Relaxed structures: PuOs2

Shear strain was applied to PuOs2 between [1-100] and [11-20]. The strain is the decrease of the right angle between them, in hundredths of a radian. Only the atoms relaxed in the strained cells.

PuOs2 (P63/mmc), spin-polarized, relaxed in PBEsol:
{"group": "P6_3/mmc", "cell": {"a": 5.284, "c": 8.594}, "sites": [["Os", "2a", 0, 0, 0], ["Os", "6h", 0.1709, 0.3417, 0.75], ["Pu", "4f", "1/3", "2/3", 0.0697]]}

PuOs2 (P63/mmc), +0.75% shear strain between [1-100] and [11-20], spin-polarized, relaxed in PBEsol:
{"group": "P2_1/m", "cell": {"a": 5.267, "b": 8.595, "c": 5.284, "beta": 119.68}, "sites": [["Os", "2a", 0, 0, 0], ["Os", "2e", 0.1706, 0.25, 0.3416], ["Os", "2e", 0.171, 0.25, 0.8292], ["Os", "2e", 0.3417, 0.75, 0.1706], ["Pu", "4f", 0.3334, 0.5696, 0.6661]]}

PuOs2 (P63/mmc), +1.5% shear strain between [1-100] and [11-20], spin-polarized, relaxed in PBEsol:
{"group": "P2_1/m", "cell": {"a": 5.25, "b": 8.595, "c": 5.284, "beta": 119.35}, "sites": [["Os", "2a", 0, 0, 0], ["Os", "2e", 0.1703, 0.25, 0.3415], ["Os", "2e", 0.171, 0.25, 0.8293], ["Os", "2e", 0.3417, 0.75, 0.1703], ["Pu", "4f", 0.3335, 0.5696, 0.6656]]}

PuOs2 (P63/mmc), +2.25% shear strain between [1-100] and [11-20], spin-polarized, relaxed in PBEsol:
{"group": "P2_1/m", "cell": {"a": 5.233, "b": 8.595, "c": 5.285, "beta": 119.03}, "sites": [["Os", "2a", 0, 0, 0], ["Os", "2e", 0.1699, 0.25, 0.3414], ["Os", "2e", 0.171, 0.25, 0.8293], ["Os", "2e", 0.3417, 0.75, 0.17], ["Pu", "4f", 0.3337, 0.5695, 0.6651]]}
